Relaxed structures from a DFT study of interstitial B in SiC (F-43m)

They can include metastable forms, forms that only their symmetry keeps from distorting, and reference structures, such as a clean host or a free molecule. Many lattices were held, and may come from another functional.

A supercell with the defect (1 B, 32 C and 32 Si atoms, charge +1), relaxed in r2SCAN:
65
Lattice="0 8.7081 0 -8.7081 0 0 0 0 8.7081" pbc="T T T"
Si -4.321 0.004 0.012
Si -2.145 2.182 0.007
Si -4.361 4.348 0.008
Si -8.706 4.389 0.012
Si -2.187 6.523 -0.001
Si -6.528 6.565 0.007
Si -8.693 0.016 0.17
C -3.239 1.09 1.087
C -5.46 3.25 1.075
C -1.066 3.267 1.092
C -3.271 5.439 1.088
C -7.62 5.47 1.087
C -5.443 7.644 1.092
C -1.103 7.606 1.113
C -7.606 1.104 1.159
Si -6.523 0.004 2.214
Si -2.191 0.001 2.195
Si -8.706 2.187 2.214
Si -4.361 2.183 2.174
Si -6.526 4.348 2.174
Si -2.185 4.349 2.174
Si -4.361 6.524 2.174
Si -0.001 6.519 2.195
C -5.448 1.09 3.296
C -1.101 1.089 3.27
C -7.62 3.262 3.296
C -3.271 3.263 3.264
C -5.447 5.439 3.264
C -1.097 5.433 3.258
C -7.621 7.608 3.27
C -3.277 7.613 3.258
Si -4.34 0.001 4.344
Si -2.187 2.174 4.348
Si -4.361 4.349 4.35
Si -0.001 4.37 4.344
Si -6.536 6.523 4.348
Si -2.2 6.51 4.335
Si -0.035 8.674 4.317
Si -6.528 2.182 4.39
C -3.265 1.089 5.434
C -1.103 3.288 5.432
C -7.621 5.444 5.434
C -3.277 5.433 5.438
C -5.422 7.606 5.432
C -1.117 7.592 5.417
C -7.688 1.022 5.496
C -5.443 3.267 5.469
Si -6.365 0.016 6.55
Si -4.321 2.187 6.537
Si -8.693 2.345 6.55
Si -6.523 4.389 6.537
Si -2.191 4.37 6.534
Si -4.34 6.519 6.534
Si -0.035 6.492 6.499
Si -2.218 8.674 6.5
B -8.229 0.48 7.014
C -1.039 1.022 7.555
C -5.376 1.104 7.637
C -7.606 3.334 7.637
C -3.239 3.262 7.624
C -1.101 5.444 7.622
C -5.448 5.47 7.623
C -3.265 7.608 7.622
C -7.688 7.67 7.555
Si -6.57 2.139 8.673

A supercell with the defect (1 B, 108 C and 108 Si atoms, charge +1), relaxed in r2SCAN:
217
Lattice="0 13.0622 0 -13.0622 0 0 0 0 13.0622" pbc="T T T"
Si -8.67 0.005 0.017
Si -6.522 2.18 0.003
Si -2.144 2.177 0
Si -4.343 4.35 0.002
Si -13.057 4.392 0.017
Si -8.709 4.353 0.005
Si -10.882 6.54 0.003
Si -6.532 6.531 0.001
Si -2.179 6.537 0.001
Si -8.713 8.719 0.002
Si -4.356 8.706 0
Si -10.885 10.918 0
Si -6.525 10.883 0.001
Si -13.045 0.018 0.166
C -7.605 1.095 1.099
C -3.239 1.082 1.071
C -9.808 3.255 1.079
C -5.433 3.265 1.088
C -1.068 3.265 1.088
C -7.62 5.442 1.089
C -3.26 5.441 1.087
C -11.968 5.457 1.099
C -9.797 7.629 1.088
C -5.444 7.619 1.088
C -1.087 7.625 1.088
C -11.98 9.823 1.071
C -7.621 9.802 1.087
C -3.267 9.796 1.089
C -9.797 11.994 1.088
C -5.438 11.976 1.088
C -1.101 11.961 1.108
C -11.956 1.106 1.154
Si -10.868 0.006 2.215
Si -6.524 0.002 2.182
Si -2.185 0.002 2.197
Si -13.057 2.194 2.215
Si -8.709 2.182 2.176
Si -4.343 2.179 2.173
Si -10.88 4.353 2.176
Si -6.529 4.355 2.177
Si -2.174 4.357 2.179
Si -13.06 6.538 2.182
Si -8.707 6.533 2.177
Si -4.355 6.529 2.176
Si -10.883 8.719 2.173
Si -6.533 8.707 2.176
Si -2.179 8.707 2.177
Si -13.06 10.878 2.197
Si -8.705 10.888 2.179
Si -4.356 10.883 2.177
C -9.786 1.094 3.281
C -5.435 1.089 3.263
C -1.09 1.09 3.274
C -11.968 3.277 3.281
C -7.62 3.267 3.265
C -3.26 3.265 3.264
C -9.795 5.442 3.265
C -5.442 5.441 3.264
C -1.085 5.442 3.265
C -11.973 7.627 3.263
C -7.621 7.62 3.264
C -3.267 7.617 3.262
C -9.798 9.802 3.264
C -5.445 9.795 3.262
C -1.091 9.793 3.268
C -11.972 11.972 3.274
C -7.62 11.977 3.265
C -3.269 11.972 3.268
Si -4.358 8.704 4.349
Si -8.703 0.002 4.361
Si -4.358 -0.001 4.354
Si -0.001 -0.001 4.361
Si -10.882 2.18 4.363
Si -6.532 2.179 4.353
Si -2.18 2.178 4.36
Si -13.061 4.36 4.361
Si -8.707 4.355 4.355
Si -4.355 4.353 4.352
Si -10.883 6.53 4.353
Si -6.533 6.529 4.352
Si -2.179 6.528 4.35
Si -8.709 8.707 4.352
Si -0.001 8.705 4.354
Si -10.884 10.883 4.36
Si -6.534 10.883 4.35
Si -2.181 10.881 4.355
C -11.974 1.088 5.449
C -3.271 1.088 5.44
C -5.444 3.265 5.441
C -1.087 3.265 5.448
C -7.621 5.441 5.443
C -3.267 5.439 5.44
C -9.797 7.618 5.441
C -5.446 7.616 5.439
C -1.09 7.614 5.437
C -11.974 9.791 5.44
C -7.623 9.795 5.44
C -3.271 9.791 5.436
C -9.797 11.975 5.448
C -5.448 11.972 5.437
C -1.092 11.97 5.442
C -7.623 1.09 5.45
C -9.797 3.265 5.452
C -11.973 5.44 5.45
Si -6.53 0 6.527
Si -8.712 2.179 6.541
Si -4.357 2.177 6.528
Si -0.004 2.172 6.534
Si -10.883 4.35 6.541
Si -6.533 4.353 6.53
Si -2.179 4.355 6.529
Si -8.709 6.529 6.53
Si -4.358 6.526 6.526
Si 0 6.532 6.527
Si -10.885 8.706 6.528
Si -6.536 8.704 6.526
Si -2.185 8.698 6.521
Si -8.707 10.883 6.529
Si -4.364 10.877 6.521
Si -0.007 10.87 6.522
Si -10.89 13.059 6.534
Si -2.193 13.055 6.522
C -9.815 1.082 7.646
C -5.445 1.088 7.614
C -1.105 1.084 7.611
C -11.98 3.248 7.646
C -7.621 3.265 7.625
C -3.267 3.266 7.618
C -9.798 5.441 7.625
C -5.446 5.439 7.619
C -1.09 5.445 7.616
C -11.974 7.617 7.614
C -7.623 7.617 7.619
C -3.271 7.614 7.614
C -9.796 9.795 7.618
C -5.449 9.791 7.614
C -1.098 9.783 7.606
C -11.979 11.957 7.611
C -7.617 11.972 7.616
C -3.279 11.964 7.606
Si -8.689 0.002 8.7
Si -10.885 2.177 8.74
Si -6.525 2.178 8.705
Si -2.188 2.171 8.697
Si -13.061 4.374 8.7
Si -8.706 4.356 8.711
Si -4.355 4.355 8.705
Si -10.884 6.538 8.705
Si -6.534 6.528 8.706
Si -2.181 6.532 8.703
Si -8.707 8.707 8.705
Si -4.364 8.698 8.7
Si -0.007 8.699 8.692
Si -10.891 10.874 8.697
Si -6.53 10.881 8.703
Si -2.205 10.857 8.679
Si -0.042 13.02 8.657
Si -4.363 13.055 8.692
C -12.048 1.014 9.847
C -7.611 1.09 9.795
C -3.274 1.083 9.78
C -9.798 3.264 9.818
C -5.438 3.265 9.799
C -1.102 3.285 9.783
C -7.62 5.442 9.8
C -3.269 5.445 9.794
C -11.973 5.451 9.795
C -9.797 7.625 9.799
C -5.448 7.614 9.795
C -1.092 7.619 9.793
C -11.979 9.788 9.78
C -7.617 9.793 9.794
C -3.279 9.783 9.788
C -1.121 11.942 9.764
C -9.777 11.96 9.783
C -5.443 11.97 9.793
Si -0.04 10.836 10.844
Si -2.226 13.023 10.844
Si -10.719 0.016 10.902
Si -6.524 -0.001 10.884
Si -8.67 2.193 10.891
Si -4.351 2.172 10.881
Si -13.047 2.343 10.902
Si -10.869 4.392 10.891
Si -6.524 4.359 10.887
Si -2.185 4.374 10.886
Si -8.703 6.539 10.887
Si -4.357 6.532 10.884
Si -0.001 6.539 10.884
Si -10.891 8.712 10.881
Si -6.531 8.705 10.884
Si -2.192 8.7 10.878
Si -8.689 10.877 10.886
Si -4.363 10.87 10.878
B -12.593 0.469 11.356
C -1.04 1.018 11.9
C -12.045 12.022 11.9
C -9.732 1.105 11.991
C -5.436 1.088 11.973
C -3.239 3.247 11.968
C -11.958 3.331 11.991
C -7.605 3.276 11.98
C -5.434 5.44 11.975
C -9.786 5.457 11.98
C -1.09 5.451 11.975
C -11.974 7.626 11.973
C -7.623 7.628 11.975
C -3.27 7.618 11.973
C -9.815 9.823 11.968
C -5.445 9.792 11.973
C -1.104 9.789 11.968
C -7.611 11.972 11.975
C -3.273 11.958 11.968
Si -10.913 2.15 13.035
Si -0.003 8.712 13.057
Si -2.187 10.875 13.055
Si -4.351 13.059 13.057

A supercell with the defect (1 B, 32 C and 32 Si atoms, charge +1), relaxed in HSE06 with r2SCAN's correction to the forces for the k-mesh:
65
Lattice="0 8.6873 0 -8.6873 0 0 0 0 8.6873" pbc="T T T"
Si -4.309 0.003 0.007
Si -2.135 2.174 0
Si -4.351 4.337 0.002
Si -8.684 4.378 0.007
Si -6.513 6.553 0
Si -8.673 0.015 0.166
C -3.231 1.086 1.08
C -5.449 3.238 1.068
C -1.064 3.257 1.086
C -3.265 5.422 1.081
C -7.602 5.456 1.08
C -5.43 7.623 1.086
C -1.103 7.585 1.106
C -7.588 1.099 1.152
Si -6.506 0.003 2.204
Si -2.185 0 2.184
Si -8.684 2.181 2.204
Si -4.351 2.176 2.162
Si -6.511 4.337 2.162
Si -2.18 4.337 2.163
Si -4.35 6.508 2.163
Si 0 6.503 2.184
C -1.096 5.417 3.246
C -3.27 7.591 3.246
C -5.437 1.085 3.285
C -1.1 1.084 3.257
C -7.602 3.251 3.285
C -3.265 3.252 3.252
C -5.435 5.422 3.252
C -7.604 7.587 3.257
Si -4.329 -0.001 4.328
Si -2.182 2.168 4.331
Si -4.35 4.337 4.333
Si -0.001 4.358 4.328
Si -6.519 6.506 4.331
Si -2.194 6.493 4.319
Si -0.034 8.654 4.302
Si -6.514 2.174 4.378
C -3.259 1.084 5.417
C -1.103 3.277 5.414
C -7.604 5.428 5.417
C -3.27 5.417 5.42
C -5.41 7.584 5.414
C -1.115 7.572 5.401
C -7.671 1.017 5.484
C -5.431 3.256 5.453
Si -6.348 0.015 6.527
Si -4.309 2.181 6.516
Si -8.673 2.34 6.527
Si -6.506 4.378 6.516
Si -2.185 4.358 6.512
Si -4.329 6.503 6.512
Si -0.033 6.477 6.479
Si -2.21 8.654 6.479
B -8.222 0.465 6.982
C -1.033 1.017 7.533
C -7.67 7.654 7.533
C -5.365 1.099 7.616
C -7.588 3.322 7.616
C -3.231 3.251 7.602
C -1.1 5.429 7.6
C -5.437 5.456 7.602
C -3.259 7.588 7.6
Si -6.554 2.134 8.647
Si -2.181 6.506 8.681

A supercell with the defect (1 B, 32 C and 32 Si atoms, charge +1), relaxed in PBEsol with r2SCAN's correction to the forces for the k-mesh:
65
Lattice="0 8.7165 0 -8.7165 0 0 0 0 8.7165" pbc="T T T"
Si -4.324 0.003 0.007
Si -8.713 4.393 0.007
Si -4.364 4.352 0.002
Si -8.706 0.01 0.175
C -3.242 1.089 1.083
C -5.466 3.251 1.074
C -1.067 3.267 1.09
C -3.276 5.44 1.085
C -7.627 5.474 1.083
C -5.449 7.649 1.09
C -1.11 7.606 1.115
C -7.612 1.104 1.151
Si -6.528 0.003 2.212
Si -2.194 0.001 2.194
Si -8.713 2.189 2.212
Si -4.364 2.183 2.171
Si -6.533 4.353 2.171
Si -2.188 4.352 2.171
Si -4.364 6.529 2.171
Si 0.001 6.523 2.194
C -5.456 1.089 3.296
C -1.103 1.088 3.269
C -7.627 3.261 3.296
C -3.276 3.263 3.262
C -5.453 5.44 3.262
C -1.101 5.435 3.257
C -7.628 7.613 3.269
C -3.281 7.616 3.257
Si -4.342 0 4.34
Si -2.19 2.176 4.344
Si -4.365 4.352 4.347
Si 0 4.375 4.34
Si -6.541 6.526 4.344
Si -2.202 6.515 4.332
Si -0.034 8.682 4.315
Si -6.537 2.18 4.392
C -3.269 1.088 5.435
C -1.109 3.291 5.429
C -7.629 5.447 5.435
C -3.281 5.435 5.438
C -5.425 7.607 5.429
C -1.118 7.598 5.42
C -7.697 1.02 5.511
C -5.449 3.267 5.471
Si -6.361 0.011 6.546
Si -4.324 2.189 6.538
Si -8.706 2.355 6.546
Si -6.528 4.393 6.538
Si -2.193 4.375 6.535
Si -4.341 6.524 6.535
Si -0.032 6.498 6.502
Si -2.218 8.684 6.502
B -8.266 0.45 6.991
C -1.028 1.022 7.56
C -5.388 1.105 7.643
C -7.612 3.329 7.643
C -3.242 3.261 7.628
C -1.103 5.448 7.626
C -5.455 5.475 7.628
C -3.269 7.614 7.626
C -7.695 7.688 7.56
Si -6.569 2.148 8.682
Si -2.141 2.181 8.715
Si -2.19 6.526 8.71
Si -6.536 6.575 8.715
